Relaxed structures: Fe

Films of Fe with (11-20) faces were cut to different thicknesses. Each has the bulk's composition, and bare surfaces. The in-plane lattice was held at the bulk's, and all atoms relaxed.

The (11-20) surface of Fe (P6/mmm), 3.8 Å film, spin-polarized, relaxed in PBEsol (VASP):
6
Lattice="2.3887 0 0 0 6.5893 0 0 0 14.9022" pbc="T T F"
Fe 1.194 1.221 6.199
Fe 1.194 5.368 6.199
Fe 0 3.295 6.872
Fe 0 0 8.03
Fe 1.194 2.073 8.703
Fe 1.194 4.516 8.703

The (11-20) surface of Fe (P6/mmm), 3.8 Å film, spin-polarized, relaxed in r2SCAN (VASP):
6
Lattice="2.4011 0 0 0 7.2833 0 0 0 14.9022" pbc="T T F"
Fe 1.201 1.316 6.384
Fe 1.201 5.968 6.384
Fe 0 3.642 6.678
Fe 0 0 8.225
Fe 1.201 2.326 8.518
Fe 1.201 4.957 8.518

The (11-20) surface of Fe (P6/mmm), 5.7 Å film, spin-polarized, relaxed in PBEsol (VASP) (doubtful):
9
Lattice="2.3887 0 0 0 6.5893 0 0 0 16.8043" pbc="T T F"
Fe 1.194 1.133 6.368
Fe 1.194 5.456 6.368
Fe 0 3.295 6.671
Fe 0 0 8.402
Fe 1.194 2.141 8.402
Fe 1.194 4.448 8.402
Fe 0 3.295 10.133
Fe 1.194 1.133 10.436
Fe 1.194 5.456 10.436

The (11-20) surface of Fe (P6/mmm), 5.7 Å film, spin-polarized, relaxed in r2SCAN (VASP) (doubtful):
9
Lattice="2.4011 0 0 0 7.2833 0 0 0 16.8043" pbc="T T F"
Fe 1.201 1.232 6.331
Fe 1.201 6.051 6.331
Fe 0 3.642 6.398
Fe 0 0 8.402
Fe 1.201 2.401 8.402
Fe 1.201 4.882 8.402
Fe 0 3.642 10.407
Fe 1.201 1.232 10.474
Fe 1.201 6.051 10.474

The (11-20) surface of Fe (P6/mmm), 7.6 Å film, spin-polarized, relaxed in PBEsol (VASP) (doubtful):
12
Lattice="2.3887 0 0 0 6.5893 0 0 0 18.7065" pbc="T T F"
Fe 1.194 1.132 6.401
Fe 1.194 5.457 6.401
Fe 0 3.295 6.622
Fe 0 0 8.426
Fe 1.194 2.177 8.387
Fe 1.194 4.412 8.387
Fe 1.194 1.117 10.319
Fe 0 3.295 10.28
Fe 1.194 5.472 10.319
Fe 0 0 12.084
Fe 1.194 2.162 12.305
Fe 1.194 4.427 12.305

The (11-20) surface of Fe (P6/mmm), 7.6 Å film, spin-polarized, relaxed in r2SCAN (VASP) (doubtful):
12
Lattice="2.4011 0 0 0 7.2833 0 0 0 18.7065" pbc="T T F"
Fe 1.201 1.243 6.231
Fe 1.201 6.04 6.231
Fe 0 3.642 6.309
Fe 0 0 8.24
Fe 1.201 2.421 8.313
Fe 1.201 4.862 8.313
Fe 1.201 1.221 10.394
Fe 1.201 6.063 10.394
Fe 0 3.642 10.467
Fe 0 0 12.398
Fe 1.201 2.399 12.476
Fe 1.201 4.885 12.476

The (11-20) surface of Fe (P6/mmm), 9.5 Å film, spin-polarized, relaxed in r2SCAN (VASP) (doubtful):
15
Lattice="2.4011 0 0 0 7.2833 0 0 0 20.6087" pbc="T T F"
Fe 1.201 1.239 6.129
Fe 1.201 6.045 6.129
Fe 0 3.642 6.208
Fe 0 0 8.154
Fe 1.201 2.415 8.204
Fe 1.201 4.869 8.204
Fe 1.201 1.207 10.304
Fe 0 3.642 10.304
Fe 1.201 6.076 10.304
Fe 1.201 2.415 12.405
Fe 1.201 4.869 12.405
Fe 0 0 12.455
Fe 0 3.642 14.401
Fe 1.201 1.239 14.48
Fe 1.201 6.045 14.48
